Crystal record: Pt3SSe3Te2 (P3m1)

The starting structure is that of PtSe2 (P-3m1), with 1/6 of the Se replaced by S and 1/3 of the Se replaced by Te in one ordered arrangement.

Method
We optimised the atoms and lattice with plane-wave PBE+D3(BJ) in VASP, keeping the symmetry.

Computing times, on virtual CPUs of a shared server
Method | k-points | One run
PBE+D3(BJ) (VASP) | 9×9×2 | not given
r2SCAN (GPAW) | 9×9×2 | 1.8 min on 4 CPUs
One run is the wall time to compute the 9-atom cell from scratch, at fixed geometry with those k-points, plus any analysis of its bands, orbitals and charges, which differs between methods.

The density of states is a broadened average over interpolated bands, and can be 20% or more from the value at the Fermi level itself. The formation energy's elemental references include the S8 molecule. The k-mesh alone can make changes of about 3% in the density of states, so its trend here is hardly resolved.

Structure
Trigonal, P3m1 (No. 156), with a = 3.844 Å, c = 14.622 Å
S 1b (1/3, 2/3, 0.4342)
Se 1c (2/3, 1/3, 0.5778), 1c (2/3, 1/3, 0.8966), 1b (1/3, 2/3, 0.7469)
Te 1c (2/3, 1/3, 0.2595), 1b (1/3, 2/3, 0.0822)
Pt 1a (0, 0, 0.9853), 1a (0, 0, 0.3551), 1a (0, 0, 0.6625)

Properties
Method | Formation energy (eV/atom) | Volume per atom (Å³) | Density of states at E_F (states/eV per atom)
PBE+D3(BJ) | −0.352 | 20.79 | 0.30

It has no band gap in PBE+D3(BJ). With 12×12×3 k-points in place of 9×9×2, PBE+D3(BJ) gives a density of states at E_F of 0.33 states/eV per atom.